Relaxed structures: TaW2SnS8

One point defect at a time was put into TaW2SnS8: W vacancy (site 1 of 2); Ta-on-W antisite (site 2 of 2). The perfect cell has 36 atoms. Its lattice was held, and the atoms relaxed.

TaW2SnS8 (P3m1), relaxed in r2SCAN+rVV10:
{"group": "P3m1", "cell": {"a": 3.307, "c": 24.689}, "sites": [["S", "1a", 0, 0, 0.0631], ["S", "1a", 0, 0, 0.1861], ["S", "1a", 0, 0, 0.5584], ["S", "1a", 0, 0, 0.6914], ["S", "1b", "1/3", "2/3", 0.3109], ["S", "1b", "1/3", "2/3", 0.4371], ["S", "1b", "1/3", "2/3", 0.815], ["S", "1b", "1/3", "2/3", 0.938], ["Sn", "1b", "1/3", "2/3", 0.6248], ["Ta", "1a", 0, 0, 0.3741], ["W", "1a", 0, 0, 0.8765], ["W", "1b", "1/3", "2/3", 0.1245]]}

TaW2SnS8 (P3m1), relaxed in rVV10:
{"group": "P3m1", "cell": {"a": 3.354, "c": 24.624}, "sites": [["S", "1a", 0, 0, 0.0622], ["S", "1a", 0, 0, 0.1871], ["S", "1a", 0, 0, 0.5566], ["S", "1a", 0, 0, 0.6929], ["S", "1c", "2/3", "1/3", 0.3103], ["S", "1c", "2/3", "1/3", 0.4383], ["S", "1c", "2/3", "1/3", 0.8138], ["S", "1c", "2/3", "1/3", 0.9387], ["Sn", "1c", "2/3", "1/3", 0.6246], ["Ta", "1a", 0, 0, 0.3745], ["W", "1a", 0, 0, 0.8763], ["W", "1c", "2/3", "1/3", 0.1246]]}

A neutral W vacancy (site 1 of 2) in TaW2SnS8 (P3m1), 36-atom cell, relaxed in r2SCAN+rVV10:
35
Lattice="0 5.7276 0 -4.9603 -2.8638 0 0 0 24.6888" pbc="T T T"
S -0.146 -0.008 1.584
S -3.241 0.131 1.584
S -1.573 2.741 1.584
W 0 3.818 2.748
W -1.653 0.954 3.398
S -3.374 0.137 4.562
S -1.501 2.853 4.562
S -0.085 5.601 4.562
S -3.307 -1.909 7.641
S -1.653 0.954 7.646
S 0 3.818 7.649
Ta -3.307 0 9.204
Ta 0 0 9.204
Ta -1.653 2.863 9.204
S -3.307 -1.909 10.758
S -1.653 0.954 10.761
S 0 3.818 10.761
S -3.307 0 13.781
S 0 0 13.781
S -1.654 2.864 13.781
Sn -3.307 -1.909 15.421
Sn -1.653 0.954 15.421
Sn 0 3.818 15.42
S -3.307 0 17.066
S 0 0 17.066
S -1.653 2.864 17.066
S -3.307 -1.909 20.138
S -1.653 0.954 20.136
S 0 3.818 20.137
W -3.307 0 21.655
W -1.653 2.864 21.655
W 0 5.727 21.655
S -3.307 -1.909 23.177
S -1.653 0.954 23.169
S 0 3.818 23.173

A neutral W vacancy (site 1 of 2) in TaW2SnS8 (P3m1), 36-atom cell, relaxed in rVV10:
35
Lattice="0 5.8101 0 -5.0317 -2.9051 0 0 0 24.6244" pbc="T T T"
S -0.141 -0.004 1.557
S -3.287 0.124 1.557
S -1.603 2.785 1.557
W 0 3.873 2.723
W -1.677 0.968 3.403
S -3.423 0.137 4.572
S -1.524 2.896 4.572
S -0.084 5.682 4.572
S -3.354 -1.937 7.608
S -1.677 0.968 7.617
S 0 3.873 7.617
Ta -3.354 0 9.194
Ta 0 0 9.194
Ta -1.677 2.905 9.194
S -3.354 -1.937 10.767
S -1.677 0.968 10.77
S 0 3.873 10.77
S -5.031 -2.905 13.701
S -3.355 -0.001 13.701
S -1.678 2.905 13.701
Sn -3.354 -1.937 15.377
Sn -1.677 0.968 15.376
Sn 0 3.873 15.376
S -3.354 0 17.058
S 0 0 17.058
S -1.677 2.905 17.058
S -3.354 -1.937 20.053
S -1.677 0.968 20.051
S 0 3.873 20.051
W -3.355 -0.001 21.589
W -5.031 2.905 21.589
W -1.677 2.906 21.589
S -3.354 -1.937 23.133
S -1.677 0.968 23.124
S 0 3.873 23.126

A neutral Ta-on-W antisite (site 2 of 2) in TaW2SnS8 (P3m1), 36-atom cell, relaxed in r2SCAN+rVV10:
{"group": "P31m", "cell": {"a": 5.728, "c": 24.689}, "sites": [["S", "1a", 0, 0, 0.0627], ["S", "1a", 0, 0, 0.1856], ["S", "1a", 0, 0, 0.5591], ["S", "1a", 0, 0, 0.6924], ["S", "2b", "1/3", "2/3", 0.0627], ["S", "2b", "1/3", "2/3", 0.1856], ["S", "2b", "1/3", "2/3", 0.5591], ["S", "2b", "1/3", "2/3", 0.6924], ["S", "3c", 0, 0.6604, 0.8146], ["S", "3c", 0, 0.6604, 0.9377], ["S", "3c", 0, "2/3", 0.3108], ["S", "3c", 0, 0.6667, 0.437], ["Sn", "3c", 0, 0.6667, 0.6257], ["Ta", "1a", 0, 0, 0.374], ["Ta", "1a", 0, 0, 0.8761], ["Ta", "2b", "1/3", "2/3", 0.374], ["W", "2b", "1/3", "2/3", 0.8761], ["W", "3c", 0, 0.6667, 0.1241]]}

A neutral Ta-on-W antisite (site 2 of 2) in TaW2SnS8 (P3m1), 36-atom cell, relaxed in rVV10:
{"group": "P31m", "cell": {"a": 5.81, "c": 24.624}, "sites": [["S", "1a", 0, 0, 0.0618], ["S", "1a", 0, 0, 0.1867], ["S", "1a", 0, 0, 0.5573], ["S", "1a", 0, 0, 0.6939], ["S", "2b", "1/3", "2/3", 0.0618], ["S", "2b", "1/3", "2/3", 0.1867], ["S", "2b", "1/3", "2/3", 0.5573], ["S", "2b", "1/3", "2/3", 0.6938], ["S", "3c", 0, 0.6606, 0.9385], ["S", "3c", 0, 0.6607, 0.8134], ["S", "3c", 0, 0.6667, 0.3102], ["S", "3c", 0, 0.6667, 0.4383], ["Sn", "3c", 0, 0.6667, 0.6255], ["Ta", "1a", 0, 0, 0.3744], ["Ta", "1a", 0, 0, 0.8758], ["Ta", "2b", "1/3", "2/3", 0.3744], ["W", "2b", "1/3", "2/3", 0.8758], ["W", "3c", 0, 0.6667, 0.1242]]}
